Relaxed structures: TiFeCoGa

In TiFeCoGa, every Fe atom was replaced by Ru or Os. Each began in the structure of TiFeCoGa, and the atoms and the lattice relaxed within its symmetry.

TiFeCoGa (F-43m), relaxed in vdW-DF3-opt2 (Quantum ESPRESSO):
{"group": "F-43m", "cell": {"a": 5.755}, "sites": [["Co", "4d", 0.25, 0.25, 0.75], ["Fe", "4c", 0.25, 0.25, 0.25], ["Ga", "4b", 0, 0, 0.5], ["Ti", "4a", 0, 0, 0]]}

TiFeCoGa (F-43m), relaxed in HSE06 (our DFT code):
{"group": "F-43m", "cell": {"a": 5.746}, "sites": [["Co", "4d", 0.25, 0.25, 0.75], ["Fe", "4c", 0.25, 0.25, 0.25], ["Ga", "4b", 0, 0, 0.5], ["Ti", "4a", 0, 0, 0]]}

TiFeCoGa (F-43m), relaxed in HSEsol (our DFT code):
{"group": "F-43m", "cell": {"a": 5.693}, "sites": [["Co", "4d", 0.25, 0.25, 0.75], ["Fe", "4c", 0.25, 0.25, 0.25], ["Ga", "4b", 0, 0, 0.5], ["Ti", "4a", 0, 0, 0]]}

TiFeCoGa (F-43m), relaxed in LDA (SIESTA):
{"group": "F-43m", "cell": {"a": 5.685}, "sites": [["Co", "4d", 0.25, 0.25, 0.75], ["Fe", "4c", 0.25, 0.25, 0.25], ["Ga", "4b", 0, 0, 0.5], ["Ti", "4a", 0, 0, 0]]}

TiRuCoGa (F-43m), relaxed in PBEsol (our DFT code):
{"group": "F-43m", "cell": {"a": 5.896}, "sites": [["Co", "4d", 0.25, 0.25, 0.75], ["Ga", "4b", 0, 0, 0.5], ["Ru", "4c", 0.25, 0.25, 0.25], ["Ti", "4a", 0, 0, 0]]}

TiRuCoGa (F-43m), relaxed in HSE06 (our DFT code):
{"group": "F-43m", "cell": {"a": 5.907}, "sites": [["Co", "4d", 0.25, 0.25, 0.75], ["Ga", "4b", 0, 0, 0.5], ["Ru", "4c", 0.25, 0.25, 0.25], ["Ti", "4a", 0, 0, 0]]}

TiRuCoGa (F-43m), relaxed in HSEsol (our DFT code):
{"group": "F-43m", "cell": {"a": 5.859}, "sites": [["Co", "4d", 0.25, 0.25, 0.75], ["Ga", "4b", 0, 0, 0.5], ["Ru", "4c", 0.25, 0.25, 0.25], ["Ti", "4a", 0, 0, 0]]}

TiOsCoGa (F-43m), relaxed in PBEsol (our DFT code):
{"group": "F-43m", "cell": {"a": 5.932}, "sites": [["Co", "4d", 0.25, 0.25, 0.75], ["Ga", "4b", 0, 0, 0.5], ["Os", "4c", 0.25, 0.25, 0.25], ["Ti", "4a", 0, 0, 0]]}

TiOsCoGa (F-43m), relaxed in AM05 (VASP):
{"group": "F-43m", "cell": {"a": 5.925}, "sites": [["Co", "4d", 0.25, 0.25, 0.75], ["Ga", "4b", 0, 0, 0.5], ["Os", "4c", 0.25, 0.25, 0.25], ["Ti", "4a", 0, 0, 0]]}

TiOsCoGa (F-43m), relaxed in vdW-DF3-opt2 (Quantum ESPRESSO):
{"group": "F-43m", "cell": {"a": 5.957}, "sites": [["Co", "4d", 0.25, 0.25, 0.75], ["Ga", "4b", 0, 0, 0.5], ["Os", "4c", 0.25, 0.25, 0.25], ["Ti", "4a", 0, 0, 0]]}

TiOsCoGa (F-43m), relaxed in HSE06 (our DFT code):
{"group": "F-43m", "cell": {"a": 5.946}, "sites": [["Co", "4d", 0.25, 0.25, 0.75], ["Ga", "4b", 0, 0, 0.5], ["Os", "4c", 0.25, 0.25, 0.25], ["Ti", "4a", 0, 0, 0]]}

TiOsCoGa (F-43m), relaxed in HSEsol (our DFT code):
{"group": "F-43m", "cell": {"a": 5.899}, "sites": [["Co", "4d", 0.25, 0.25, 0.75], ["Ga", "4b", 0, 0, 0.5], ["Os", "4c", 0.25, 0.25, 0.25], ["Ti", "4a", 0, 0, 0]]}

TiOsCoGa (F-43m), relaxed in LDA (SIESTA):
{"group": "F-43m", "cell": {"a": 5.892}, "sites": [["Co", "4d", 0.25, 0.25, 0.75], ["Ga", "4b", 0, 0, 0.5], ["Os", "4c", 0.25, 0.25, 0.25], ["Ti", "4a", 0, 0, 0]]}

TiOsCoGa (F-43m), held on the lattice of TiFeCoGa, spin-polarized, relaxed in r2SCAN (our DFT code):
{"group": "F-43m", "cell": {"a": 5.758}, "sites": [["Co", "4d", 0.25, 0.25, 0.75], ["Ga", "4b", 0, 0, 0.5], ["Os", "4c", 0.25, 0.25, 0.25], ["Ti", "4a", 0, 0, 0]]}

TiOsCoGa (F-43m), held on the lattice of TiFeCoGa, spin-polarized, relaxed in PBEsol (our DFT code):
{"group": "F-43m", "cell": {"a": 5.733}, "sites": [["Co", "4d", 0.25, 0.25, 0.75], ["Ga", "4b", 0, 0, 0.5], ["Os", "4c", 0.25, 0.25, 0.25], ["Ti", "4a", 0, 0, 0]]}

TiOsCoGa (F-43m), held on the lattice of TiFeCoGa, spin-polarized, relaxed in LDA (SIESTA):
{"group": "F-43m", "cell": {"a": 5.685}, "sites": [["Co", "4d", 0.25, 0.25, 0.75], ["Ga", "4b", 0, 0, 0.5], ["Os", "4c", 0.25, 0.25, 0.25], ["Ti", "4a", 0, 0, 0]]}
